PtRh3Cu2Al6 (I4mm)

PtRh3Cu2Al6 was modelled from Rh2CuAl3 (P4/mmm) by replacing 25% of the Rh by Pt in an ordered pattern.

Method
r2SCAN: meta-GGA DFT, gave the structure
PBEsol: plane-wave DFT, relaxed for itself
PET-OMAD-S: machine-learned potential, relaxed for itself

Computing times, on virtual CPUs of a shared AMD EPYC server
Method | k-points | One run
r2SCAN | 7×7×7 | 1.8 min on 1 CPU
PBEsol | 7×7×7 | 60 s on 1 CPU
r2SCAN+SOC | 7×7×7 | 2.5 min on 2 CPUs
PET-OMAD-S | n/a | under 1 s on 1 CPU
One run is the wall time to compute the 12-atom cell from scratch, at fixed geometry with those k-points, plus any analysis of its bands, orbitals and charges, which differs between methods.

The density of states is a broadened average over interpolated bands, and can be 20% or more from the value at the Fermi level itself.

Structure
The crystal is tetragonal (I4mm). Its primitive cell in POSCAR format:
PtRh3Cu2Al6
1.0
-2.966 2.966 0
-2.966 -2.966 0
2.966 0 9.0802
Al Cu Pt Rh
6 2 1 3
Direct
0.2523 0.7523 0.5047
0.7523 0.2523 0.5047
0.0807 0.5807 0.1613
0.5807 0.0807 0.1613
0.4172 0.9172 0.8345
0.9172 0.4172 0.8345
0.9967 0.9967 0.9935
0.5004 0.5004 0.0008
0.1659 0.1659 0.3317
0.6658 0.6658 0.3316
0.3362 0.3362 0.6723
0.8346 0.8346 0.6691

Properties
Property | Method and value
Formation energy (eV/atom) | r2SCAN gives −0.832, PBEsol gives −0.780, PET-OMAD-S gives −0.776
Volume per atom (Å³) | r2SCAN gives 13.31, PBEsol gives 13.25, PET-OMAD-S gives 13.21
Bulk modulus (GPa) | PBEsol gives 179, PET-OMAD-S gives 163
Density of states within 0.4 eV of E_F (states/eV per atom) | r2SCAN gives 0.31, PBEsol gives 0.33
Shear modulus (GPa) | PBEsol gives 72, PET-OMAD-S gives 61
Debye temperature from elasticity (K) | PBEsol gives 415, PET-OMAD-S gives 384

It has no band gap in r2SCAN, and the states at the Fermi level are mainly Rh d and Al p.

Stability
At 0 K, r2SCAN finds no imaginary vibration at the zone centre.